Computed properties of Ru5Cu3 (Amm2)

This crystal was derived from Ru5Rh3 (Amm2; itself made from Ru by substitution) by replacing Rh by Cu.

The DFT code relaxed the cell in r2SCAN, with the DFT code's soft PAW datasets, plane waves to 500 eV, Gaussian smearing of 0.1 eV. A copy was also relaxed with the hybrid HSE06.

Computing times, on virtual CPUs of a shared AMD EPYC server
Method | k-points | One run
r2SCAN | 10×9×9 | 2.8 min on 1 CPU
r2SCAN+SOC | 10×9×9 | 1.7 min on 4 CPUs
HSE06 | 8×7×7 | 64 s on 8 CPUs
One run is the wall time to compute the 8-atom cell from scratch, at fixed geometry with those k-points, plus any analysis of its bands, orbitals and charges, which differs between methods.

The resistivity is only the part that phonons cause in a perfect, ordered crystal, by the Boltzmann equation with harmonic phonons and no thermal expansion. In tests, half of 74 compounds measured 1.1 to 2 times r2SCAN's value, or 1.2 to 2.1 times PBEsol's, in part from their defects. A quarter measured more, carbides often several times as much, and a few about a third less than was computed. With a mean free path under about 3 nm a real metal's resistivity begins to saturate. That is left out, and may be why PBEsol puts titanium's and vanadium's about 25% high. Vanadium's is 60% high in r2SCAN, which makes its coupling too strong. The mean over directions is the inverse of the mean conductivity, and is near a polycrystal's value. HSE06 tends to make a metal's bands too wide and its moments too large, so a GGA is often nearer to measurement.

The crystal is orthorhombic (Amm2). Its primitive cell in POSCAR format:
Ru5Cu3
1.0
4.2715 0 0
0 2.6344 4.5979
0 -2.6344 4.5979
Ru Cu
5 3
Direct
0.5 0.3328 0.8216
0 0.1933 0.6592
0.5 0.8216 0.3328
0 0.6592 0.1933
0.5 0.8252 0.8252
0 0.1706 0.1706
0.5 0.3204 0.3204
0 0.6768 0.6768

Property | Method and value
Formation energy (eV/atom) | r2SCAN gives 0.285, HSE06 gives 0.350
Volume per atom (Å³) | r2SCAN gives 12.93, HSE06 gives 13.02
Resistivity from phonons at 300 K (mean over directions), in μΩ cm | r2SCAN gives 57.0

It has no band gap in r2SCAN, and the states at the Fermi level are mainly Ru d. It has none in HSE06 either.

At 0 K, r2SCAN finds no imaginary vibration in a supercell of 96 atoms. In r2SCAN it is unstable against its elements.